Relaxed structures: SbOBr

Sheets with different numbers of (001) layers were taken from layered SbOBr, stacked as in the bulk. Indices refer to the conventional cell of the ordered crystal (P4/nmm). Each sheet stands free in vacuum, and its atoms and in-plane lattice relaxed.

A sheet of SbOBr (P4/nmm), 1 layer, relaxed in PBE+D3(BJ) (GPAW):
6
Lattice="3.7982 0 0 0 3.7982 0 0 0 18.5428" pbc="T T F"
Br 1.899 0 6.455
Sb 0 1.899 8.045
O 0 0 9.271
O 1.899 1.899 9.271
Sb 1.899 0 10.498
Br 0 1.899 12.088

A sheet of SbOBr (P4/nmm), 2 layers, relaxed in PBE+D3(BJ) (GPAW):
12
Lattice="3.8035 0 0 0 3.8035 0 0 0 26.7409" pbc="T T F"
Br 1.902 0 6.44
Sb 0 1.902 8.027
O 0 0 9.25
O 1.902 1.902 9.25
Sb 1.902 0 10.475
Br 0 1.902 12.032
Br 1.902 0 14.709
Sb 0 1.902 16.266
O 0 0 17.49
O 1.902 1.902 17.49
Sb 1.902 0 18.714
Br 0 1.902 20.301
